Relaxed structures: Ca2Ta2O7

In Ca2Ta2O7, one O atom in 28 (next to 4 Ca) was replaced by C, Si or Ge. All runs used one cell of 44 atoms, in which the atoms and the lattice relaxed.

C substituting for O (next to 4 Ca) in Ca2Ta2O7 (Fd-3m), 1 in 28, spin-polarized, relaxed in HSE06:
{"group": "P-4m2", "cell": {"a": 7.389, "c": 10.498}, "sites": [["C", "1a", 0, 0, 0], ["Ca", "4j", 0, 0.2584, 0.8641], ["Ca", "4k", 0.2516, 0.5, 0.6215], ["O", "1c", 0.5, 0.5, 0.5], ["O", "2e", 0, 0, 0.3146], ["O", "2f", 0.5, 0.5, 0.1909], ["O", "2g", 0, 0.5, 0.0571], ["O", "2g", 0, 0.5, 0.4423], ["O", "2g", 0, 0.5, 0.7417], ["O", "4h", 0.3097, 0.3097, 0], ["O", "4i", 0.1931, 0.1931, 0.5], ["O", "8l", 0.1916, 0.3086, 0.2506], ["Ta", "4j", 0, 0.2507, 0.3756], ["Ta", "4k", 0.2495, 0.5, 0.1246]]}

C substituting for O (next to 4 Ca) in Ca2Ta2O7 (Fd-3m), 1 in 28, spin-polarized, relaxed in PBEsol:
{"group": "P-4m2", "cell": {"a": 7.372, "c": 10.472}, "sites": [["C", "1a", 0, 0, 0], ["Ca", "4j", 0, 0.2594, 0.8653], ["Ca", "4k", 0.2513, 0.5, 0.6212], ["O", "1c", 0.5, 0.5, 0.5], ["O", "2e", 0, 0, 0.3131], ["O", "2f", 0.5, 0.5, 0.1917], ["O", "2g", 0, 0.5, 0.0554], ["O", "2g", 0, 0.5, 0.4436], ["O", "2g", 0, 0.5, 0.7419], ["O", "4h", 0.3085, 0.3085, 0], ["O", "4i", 0.1942, 0.1942, 0.5], ["O", "8l", 0.1926, 0.3076, 0.2505], ["Ta", "4j", 0, 0.2506, 0.3756], ["Ta", "4k", 0.2494, 0.5, 0.1248]]}

C substituting for O (next to 4 Ca) in Ca2Ta2O7 (Fd-3m), 1 in 28, spin-polarized, relaxed in r2SCAN:
{"group": "P-4m2", "cell": {"a": 7.389, "c": 10.496}, "sites": [["C", "1a", 0, 0, 0], ["Ca", "4j", 0, 0.2593, 0.8654], ["Ca", "4k", 0.2515, 0.5, 0.6215], ["O", "1c", 0.5, 0.5, 0.5], ["O", "2e", 0, 0, 0.314], ["O", "2f", 0.5, 0.5, 0.1915], ["O", "2g", 0, 0.5, 0.0561], ["O", "2g", 0, 0.5, 0.443], ["O", "2g", 0, 0.5, 0.7419], ["O", "4h", 0.309, 0.309, 0], ["O", "4i", 0.1938, 0.1938, 0.5], ["O", "8l", 0.1922, 0.308, 0.2505], ["Ta", "4j", 0, 0.2506, 0.3756], ["Ta", "4k", 0.2495, 0.5, 0.1248]]}

Si substituting for O (next to 4 Ca) in Ca2Ta2O7 (Fd-3m), 1 in 28, spin-polarized, relaxed in HSE06:
{"group": "P-4m2", "cell": {"a": 7.432, "c": 10.661}, "sites": [["Ca", "4j", 0, 0.2589, 0.8304], ["Ca", "4k", 0.2585, 0.5, 0.6185], ["O", "1c", 0.5, 0.5, 0.5], ["O", "2e", 0, 0, 0.3208], ["O", "2f", 0.5, 0.5, 0.1936], ["O", "2g", 0, 0.5, 0.0662], ["O", "2g", 0, 0.5, 0.4413], ["O", "2g", 0, 0.5, 0.7232], ["O", "4h", 0.3162, 0.3162, 0], ["O", "4i", 0.193, 0.193, 0.5], ["O", "8l", 0.1927, 0.308, 0.2534], ["Si", "1a", 0, 0, 0], ["Ta", "4j", 0, 0.2535, 0.3769], ["Ta", "4k", 0.2501, 0.5, 0.1234]]}

Si substituting for O (next to 4 Ca) in Ca2Ta2O7 (Fd-3m), 1 in 28, spin-polarized, relaxed in PBEsol:
{"group": "P-4m2", "cell": {"a": 7.416, "c": 10.643}, "sites": [["Ca", "4j", 0, 0.2579, 0.829], ["Ca", "4k", 0.2589, 0.5, 0.6187], ["O", "1c", 0.5, 0.5, 0.5], ["O", "2e", 0, 0, 0.3186], ["O", "2f", 0.5, 0.5, 0.1953], ["O", "2g", 0, 0.5, 0.0665], ["O", "2g", 0, 0.5, 0.4425], ["O", "2g", 0, 0.5, 0.7228], ["O", "4h", 0.3154, 0.3154, 0], ["O", "4i", 0.1936, 0.1936, 0.5], ["O", "8l", 0.1938, 0.3067, 0.2534], ["Si", "1a", 0, 0, 0], ["Ta", "4j", 0, 0.2536, 0.377], ["Ta", "4k", 0.2504, 0.5, 0.1238]]}

Si substituting for O (next to 4 Ca) in Ca2Ta2O7 (Fd-3m), 1 in 28, spin-polarized, relaxed in r2SCAN:
{"group": "P-4m2", "cell": {"a": 7.433, "c": 10.653}, "sites": [["Ca", "4j", 0, 0.2607, 0.8329], ["Ca", "4k", 0.2582, 0.5, 0.6184], ["O", "1c", 0.5, 0.5, 0.5], ["O", "2e", 0, 0, 0.3198], ["O", "2f", 0.5, 0.5, 0.194], ["O", "2g", 0, 0.5, 0.0642], ["O", "2g", 0, 0.5, 0.4417], ["O", "2g", 0, 0.5, 0.7232], ["O", "4h", 0.3154, 0.3154, 0], ["O", "4i", 0.1936, 0.1936, 0.5], ["O", "8l", 0.1932, 0.3075, 0.2531], ["Si", "1a", 0, 0, 0], ["Ta", "4j", 0, 0.2531, 0.3768], ["Ta", "4k", 0.25, 0.5, 0.1237]]}

Ge substituting for O (next to 4 Ca) in Ca2Ta2O7 (Fd-3m), 1 in 28, spin-polarized, relaxed in HSE06:
{"group": "P-4m2", "cell": {"a": 7.433, "c": 10.669}, "sites": [["Ca", "4j", 0, 0.2586, 0.829], ["Ca", "4k", 0.2588, 0.5, 0.6184], ["Ge", "1a", 0, 0, 0], ["O", "1c", 0.5, 0.5, 0.5], ["O", "2e", 0, 0, 0.3211], ["O", "2f", 0.5, 0.5, 0.1937], ["O", "2g", 0, 0.5, 0.0668], ["O", "2g", 0, 0.5, 0.4413], ["O", "2g", 0, 0.5, 0.7226], ["O", "4h", 0.3164, 0.3164, 0], ["O", "4i", 0.193, 0.193, 0.5], ["O", "8l", 0.1927, 0.3081, 0.2536], ["Ta", "4j", 0, 0.2536, 0.377], ["Ta", "4k", 0.2502, 0.5, 0.1234]]}

Ge substituting for O (next to 4 Ca) in Ca2Ta2O7 (Fd-3m), 1 in 28, spin-polarized, relaxed in PBEsol:
{"group": "P-4m2", "cell": {"a": 7.416, "c": 10.652}, "sites": [["Ca", "4j", 0, 0.2574, 0.8275], ["Ca", "4k", 0.2593, 0.5, 0.6188], ["Ge", "1a", 0, 0, 0], ["O", "1c", 0.5, 0.5, 0.5], ["O", "2e", 0, 0, 0.3187], ["O", "2f", 0.5, 0.5, 0.1954], ["O", "2g", 0, 0.5, 0.0672], ["O", "2g", 0, 0.5, 0.4425], ["O", "2g", 0, 0.5, 0.7223], ["O", "4h", 0.3155, 0.3155, 0], ["O", "4i", 0.1936, 0.1936, 0.5], ["O", "8l", 0.1939, 0.3066, 0.2535], ["Ta", "4j", 0, 0.2538, 0.3771], ["Ta", "4k", 0.2505, 0.5, 0.1238]]}

Ge substituting for O (next to 4 Ca) in Ca2Ta2O7 (Fd-3m), 1 in 28, spin-polarized, relaxed in r2SCAN:
{"group": "P-4m2", "cell": {"a": 7.434, "c": 10.657}, "sites": [["Ca", "4j", 0, 0.2608, 0.8323], ["Ca", "4k", 0.2583, 0.5, 0.6183], ["Ge", "1a", 0, 0, 0], ["O", "1c", 0.5, 0.5, 0.5], ["O", "2e", 0, 0, 0.3198], ["O", "2f", 0.5, 0.5, 0.1941], ["O", "2g", 0, 0.5, 0.0644], ["O", "2g", 0, 0.5, 0.4417], ["O", "2g", 0, 0.5, 0.7229], ["O", "4h", 0.3155, 0.3155, 0], ["O", "4i", 0.1936, 0.1936, 0.5], ["O", "8l", 0.1932, 0.3075, 0.2531], ["Ta", "4j", 0, 0.2532, 0.3769], ["Ta", "4k", 0.25, 0.5, 0.1237]]}
